Computed properties of Cs3SbAsBr9 (P3m1)

Cs3SbAsBr9 was derived from Cs3Sb2I9 (P-3m1) by replacing 50% of the Sb by As in an ordered pattern, then replacing I by Br.

Method
Quantum ESPRESSO relaxed the cell in PBE, with GBRV 1.5 ultrasoft PBE pseudopotentials, cutoffs of 40 Ry for the orbitals and 320 Ry for the density, and Gaussian smearing of 0.02 eV. That geometry also served for the hybrid HSE06@PBE (GPAW).

Computing times, on virtual CPUs of a shared server
Method | k-points | One run
PBE (Quantum ESPRESSO) | 4×4×3 | 4.4 min on 4 CPUs
TPSS (VASP) | 4×4×3 | not given
HSE06@PBE (GPAW) | 2×2×2 | not given
One run is the wall time to compute the 14-atom cell from scratch, at fixed geometry with those k-points, plus any analysis of its bands, orbitals and charges, which differs between methods.

The formation energy's elemental references include the Br2 molecule.

Structure
The crystal is trigonal (P3m1). Its primitive cell in POSCAR format:
Cs3SbAsBr9
1.0
8.0357 0 0
-4.0179 6.9591 0
0 0 9.7909
As Sb Br Cs
1 1 9 3
Direct
0.6667 0.3333 0.1886
0.3333 0.6667 0.8216
0.5031 0.0063 0.0039
0.9937 0.4969 0.0039
0.5031 0.4969 0.0039
0.1722 0.3445 0.6671
0.6555 0.8278 0.6671
0.1722 0.8278 0.6671
0.8196 0.1804 0.3262
0.3608 0.1804 0.3262
0.8196 0.6392 0.3262
0 0 0.9936
0.6667 0.3333 0.678
0.3333 0.6667 0.3267

Properties
Property | Method and value
Band gap (eV) | PBE gives 2.04, HSE06@PBE gives 2.67
Formation energy (eV/atom) | PBE gives −1.254
Volume per atom (Å³) | PBE gives 39.11

In PBE the gap is direct; the valence edge is mainly Br p; the conduction edge is mainly As p, Br p and Sb p. Local-orbital PBE+D3(BJ) in the program SIESTA disagrees on the volume per atom, giving 35.64 Å³. PBE+D3(BJ) in the program VASP disagrees on the volume per atom, giving 36.02 Å³.

Stability
At 0 K, the machine-learned potential PET-OMat-S finds no imaginary vibration in a supercell of 56 atoms.